Relaxed structures: BaSrTa2O7

In BaSrTa2O7, one O atom in 28 (site 4 of 5) was replaced by N or F. All runs used one cell of 44 atoms, in which the atoms and the lattice relaxed.

BaSrTa2O7 (Immm), relaxed in r2SCAN:
{"group": "Immm", "cell": {"a": 3.993, "b": 7.838, "c": 20.295}, "sites": [["Ba", "4i", 0, 0, 0.2379], ["O", "4h", 0, 0.2129, 0.5], ["O", "4i", 0, 0, 0.3877], ["O", "4j", 0, 0.5, 0.4206], ["O", "8l", 0, 0.2464, 0.0924], ["O", "8l", 0, 0.2965, 0.3072], ["Sr", "2a", 0, 0, 0], ["Sr", "2d", 0, 0.5, 0], ["Ta", "8l", 0, 0.252, 0.3972]]}

BaSrTa2O7 (Immm), relaxed in PBEsol:
{"group": "Immm", "cell": {"a": 3.986, "b": 7.805, "c": 20.105}, "sites": [["Ba", "4i", 0, 0, 0.2389], ["O", "4h", 0, 0.2091, 0.5], ["O", "4i", 0, 0, 0.3853], ["O", "4j", 0, 0.5, 0.4216], ["O", "8l", 0, 0.2465, 0.0924], ["O", "8l", 0, 0.2997, 0.306], ["Sr", "2a", 0, 0, 0], ["Sr", "2d", 0, 0.5, 0], ["Ta", "8l", 0, 0.2521, 0.3968]]}

N substituting for O (site 4 of 5) in BaSrTa2O7 (Immm), 1 in 28, spin-polarized, relaxed in r2SCAN:
44
Lattice="-8.0177 -0.0001 0.0003 4.0089 7.8466 -0.0027 2.0048 -3.9201 -10.1239" pbc="T T T"
O -3.89 -1.67 -10.115
O -0.117 -1.669 -10.116
Sr 2.007 0.015 -10.092
Sr 2.004 3.921 -10.106
O -0.066 3.915 -8.512
O 4.075 3.913 -8.515
O 2.005 -2 -8.381
N -2.005 -1.956 -8.18
O -2.005 1.899 -8.249
O 2.005 2.088 -8.238
Ta 0.031 -1.968 -8.054
Ta -4.038 -1.964 -8.048
Ta 0.005 1.983 -8.034
Ta 4.006 1.982 -8.031
O -4.153 0.018 -7.847
O 0.143 0.016 -7.842
O -3.996 -2.311 -6.217
O -0.013 -2.327 -6.225
O -3.989 2.327 -6.201
O -0.019 2.332 -6.209
Ba -2 3.913 -5.304
Ba 2.001 3.912 -5.331
Ba -4.009 0.013 -4.79
Ba 0 -0.011 -4.837
O -1.958 1.597 -3.903
O 1.958 1.599 -3.905
O -2.003 6.245 -3.916
O 2.003 6.245 -3.914
O -2.006 3.92 -2.271
O 2.006 3.92 -2.266
Ta -6.011 1.943 -2.082
Ta -2.006 1.941 -2.081
Ta -1.999 5.899 -2.088
Ta 1.999 5.899 -2.089
O -4.009 1.911 -1.957
O -4.009 5.909 -1.881
O 0 5.917 -1.891
O 0 1.949 -1.783
O -6.016 -0.001 -1.612
O -2.002 -0.001 -1.61
Sr -4.011 3.972 -0.038
O -1.991 5.597 -0.007
O 1.991 5.597 -0.005
Sr -4.008 7.8 -0.005

N substituting for O (site 4 of 5) in BaSrTa2O7 (Immm), 1 in 28, spin-polarized, relaxed in PBEsol:
44
Lattice="-7.9945 -0.0001 0.0003 3.9973 7.8142 -0.0019 1.999 -3.9048 -10.0351" pbc="T T T"
O -3.886 -1.634 -10.031
O -0.11 -1.633 -10.032
Sr 2.001 0.013 -9.991
Sr 1.998 3.904 -10.012
O -0.061 3.898 -8.455
O 4.058 3.896 -8.458
O 1.999 -1.992 -8.309
O -1.999 1.893 -8.176
O 1.999 2.072 -8.163
N -1.999 -1.952 -8.124
Ta -4.014 -1.959 -7.966
Ta 0.018 -1.963 -7.973
Ta 0.004 1.975 -7.955
Ta 3.995 1.974 -7.952
O -4.135 0.015 -7.729
O 0.137 0.014 -7.725
O -3.982 -2.328 -6.134
O -0.016 -2.343 -6.142
O -3.976 2.34 -6.122
O -0.02 2.346 -6.13
Ba 1.996 3.896 -5.261
Ba -1.995 3.896 -5.237
Ba -3.998 0.011 -4.77
Ba 0 -0.011 -4.817
O -1.954 1.567 -3.894
O 1.955 1.567 -3.897
O -1.999 6.243 -3.905
O 1.999 6.246 -3.902
O -2.003 3.904 -2.299
O 2.003 3.904 -2.297
Ta -5.993 1.934 -2.074
Ta -2 1.932 -2.072
Ta -1.993 5.877 -2.077
Ta 1.994 5.876 -2.077
O -3.997 1.902 -1.939
O -3.997 5.884 -1.862
O 0 5.891 -1.877
O 0 1.945 -1.771
O -5.998 -0.001 -1.58
O -1.996 0 -1.577
Sr -3.999 3.958 -0.036
O -1.982 5.545 -0.005
O 1.982 5.545 -0.003
Sr -3.996 7.774 -0.001

F substituting for O (site 4 of 5) in BaSrTa2O7 (Immm), 1 in 28, spin-polarized, relaxed in r2SCAN:
44
Lattice="-8.0458 0 0.0002 4.0229 7.8435 -0.0084 2.0117 -3.911 -10.1091" pbc="T T T"
O -3.939 -1.657 -10.071
O -0.084 -1.656 -10.071
O 0.025 3.949 -8.51
O 3.999 3.947 -8.512
O -2.011 2.013 -8.258
F -2.011 -1.963 -8.197
O 2.012 -1.957 -8.249
O 2.012 1.97 -8.249
Ta -4.126 -1.957 -8.042
Ta 0.104 -1.959 -8.045
Ta 0.002 1.99 -8.035
Ta 4.021 1.99 -8.033
O -4.002 0.006 -7.84
O -0.02 0.004 -7.838
O -4 -2.313 -6.22
O -0.023 -2.323 -6.224
O -4.018 2.336 -6.2
O -0.005 2.34 -6.205
Ba -2.009 3.899 -5.298
Ba 2.009 3.902 -5.3
Ba -4.019 0.01 -4.798
Ba -0.004 -0.004 -4.828
O -1.984 1.596 -3.892
O 1.983 1.593 -3.892
O -2.012 6.246 -3.928
O 2.012 6.25 -3.923
O -2.002 3.919 -2.259
O 2 3.919 -2.259
Ta -6.032 1.939 -2.071
Ta -2.009 1.939 -2.07
Ta -2.01 5.9 -2.102
Ta 2.012 5.899 -2.099
O -4.023 1.928 -1.9
O -4.023 5.895 -1.891
O -0.001 5.917 -1.893
O -0.001 1.948 -1.786
O -6.043 -0.002 -1.603
O -2.004 0 -1.601
Sr 0.002 3.971 -0.055
Sr -4.023 3.975 -0.039
O -2.008 5.603 -0.017
O 2.008 5.603 -0.016
Sr -4.022 7.77 -0.02
Sr -0.001 7.807 -0.031
